Tetragonal Cr2Co from first principles

The starting structure is a calculated one from the Alexandria database (agm003158060).

r2SCAN: meta-GGA DFT (our DFT code), gave the structure
HSE06: hybrid DFT (our DFT code), at the r2SCAN geometry
PBEsol: plane-wave DFT (our DFT code), relaxed for itself
MACE-MPA-0: machine-learned potential, relaxed for itself

Computing times, on virtual CPUs of a shared AMD EPYC server
Method | k-points | One run
r2SCAN (our DFT code) | 14×14×14 | 33 s on 1 CPU
r2SCAN (VASP) | 14×14×14 | not given
PBEsol (our DFT code) | 14×14×14 | 28 s on 1 CPU
r2SCAN-L (VASP) | 14×14×14 | not given
r2SCAN (our DFT code, second run) | 14×14×14 | 42 s on 1 CPU
HSE06 (our DFT code) | 13×13×13 | 71 s on 6 CPUs
HSE12 (our DFT code) | 13×13×13 | 66 s on 6 CPUs
MACE-MPA-0 | n/a | under 1 s on 1 CPU
One run is the wall time to compute the 3-atom cell from scratch, at fixed geometry with those k-points, plus any analysis of its bands, orbitals and charges, which differs between methods.

The properties listed below are for a state with no moment on Co or Cr. The Fermi velocity is from interpolated bands, which at times puts it 10 to 20% too low. HSE06 tends to make a metal's bands too wide and its moments too large, so a GGA is often nearer to measurement. The density of states is a broadened average over interpolated bands, and can be 20% or more from the value at the Fermi level itself.

Tetragonal, I4/mmm (No. 139), with a = 2.423 Å, c = 11.125 Å
Cr 4e (0, 0, 0.3418)
Co 2a (0, 0, 0)

Property | Method and value
Formation energy (eV/atom) | r2SCAN gives 0.362, PBEsol gives 0.073, MACE-MPA-0 gives 0.113
Volume per atom (Å³) | r2SCAN gives 10.88, PBEsol gives 10.76, MACE-MPA-0 gives 11.04
Bulk modulus (GPa) | MACE-MPA-0 gives 183
Density of states at E_F (states/eV per atom) | r2SCAN gives 0.65, HSE06 gives 0.40, PBEsol gives 0.74
Highest phonon at Γ (cm⁻¹) | PBEsol gives 348, MACE-MPA-0 gives 229
Mean Fermi velocity (10⁵ m/s) | r2SCAN gives 3.7, HSE06 gives 5.5, PBEsol gives 3.5

It has no band gap in r2SCAN, and the states at the Fermi level are mainly Cr d and Co d. It has none in HSE06 or HSE12 either.

At 0 K, PBEsol finds almost no stiffness against one strain. In r2SCAN it is unstable against its elements.